KCo4Sb12 (Im-3)

The starting structure is that of KFe4Sb12 (Im-3), with Fe replaced by Co.

Method
VASP relaxed the atoms and the lattice in PBE, with PBE PAW potentials (K_sv, Co, Sb), a 520 eV cutoff, Gaussian smearing of 0.1 eV and 4×4×4 k-points along the computed cell's own vectors. The spins are collinear and spin–orbit coupling is left out, so no moment has an orbital part. An atom's moment is the part within a sphere round it, so the atoms' moments needn't add up to the cell's.

Computing times, on virtual CPUs of a shared server
Method | k-points | Work | Runs | Total CPU time
PBE (VASP) | 4×4×4 | 1 cell of 17 atoms, relaxed | 4 | 69 min
A total includes any relaxation, mostly from another method's geometry, and further runs for band edges, spin states, other properties or references, whose cells and meshes can differ.

The PBE formation energy is against the pure elements, each relaxed by the same method, and has no fitted corrections. In a test on known compounds, such values lay typically 0.05 eV per atom from measured enthalpies, and over 0.18 in one case of ten. It doesn't show whether the crystal is stable against other compounds.

Results
Net spin moment of the 17-atom cell: PBE gives 0.00 μB
Formation energy: PBE gives −0.209 eV/atom
Volume: PBE gives 22.92 Å³ per atom

In PBE the state given has no atom with a moment of 0.1 μB or more, and no gap or one of under 0.1 eV. Its spins started with sizes of 2.5 μB on Co. The crystal was first relaxed from a start with parallel spins, and two other patterns of signs were then tried at that geometry. Both ended with much the same moments as the first. An order that wasn't tried may lie lower. The relaxation kept the symmetry of the atoms and their starting spins. Any distortions of under 0.02 Å were then averaged out.

Structure
The crystal is cubic, Im-3 (No. 204), with a = 9.203 Å. These and the sites are of the conventional cell, and the computed one has 17 atoms.

Element | Site | Position | Spin moment in PBE (μB)
K | 2a | 0, 0, 0 | 0.00
Co | 8c | 1/4, 1/4, 1/4 | 0.00
Sb | 24g | 0, 0.3374, 0.1619 | 0.00